Ba3CaTe4 (P2/c)

The starting structure is a calculated one from the Alexandria database (agm006020125).

HSE06: hybrid DFT (our DFT code), gave the structure
PET-MAD-S 1.6: machine-learned potential, relaxed for itself
PBEsol: plane-wave DFT (our DFT code), relaxed for itself

Computing times, on virtual CPUs of a shared AMD EPYC server
Method | k-points | One run
HSE06 (our DFT code) | 4×3×4 | 86 s on 8 CPUs
PBEsol (our DFT code) | 4×3×4 | 77 s on 2 CPUs
r2SCAN (our DFT code) | 4×3×4 | 2.3 min on 2 CPUs
SCAN (VASP) | 4×3×4 | not given
HLE17 (VASP) | 4×3×4 | not given
HSE12s+SOC (our DFT code) | 2×2×2 | 3.8 min on 8 CPUs
PET-MAD-S 1.6 | n/a | under 1 s on 1 CPU
One run is the wall time to compute the 16-atom cell from scratch, at fixed geometry with those k-points, plus any analysis of its bands, orbitals and charges, which differs between methods. Semilocal runs correct the energies, forces and stresses of HSE12s+SOC (our DFT code) for a coarse k-mesh, and a single run's time leaves them out.

Formation energy (eV/atom): HSE06 gives −1.971, PET-MAD-S 1.6 gives −2.085, PBEsol gives −1.734
Mean static permittivity: PBEsol gives 13.8
Bulk modulus (GPa): PET-MAD-S 1.6 gives 33, PBEsol gives 34
Mean electronic permittivity: PBEsol gives 6.45
Shear modulus (GPa): PET-MAD-S 1.6 gives 19, PBEsol gives 19

At 0 K, PBEsol finds no imaginary vibration at the zone centre.

The crystal is monoclinic (P2/c). Its primitive cell in POSCAR format:
Ba3CaTe4
1.0
8.4377 0 0.0006
0 9.7541 0
-2.8158 0 7.9487
Ca Te Ba
2 8 6
Direct
0.5 0.8784 0.25
0.5 0.1216 0.75
0.257 0.3656 0.5098
0.743 0.6344 0.4902
0.743 0.3656 0.9902
0.257 0.6344 0.0098
0.2683 0.1158 0.9979
0.7317 0.8842 0.0021
0.7317 0.1158 0.5021
0.2683 0.8842 0.4979
0 0.1228 0.25
0 0.8772 0.75
0 0.6281 0.25
0 0.3719 0.75
0.5 0.3726 0.25
0.5 0.6274 0.75

Ba has 6 Te at 3.43 to 3.59 Å; Ca has 6 Te at 3.31 to 3.35 Å.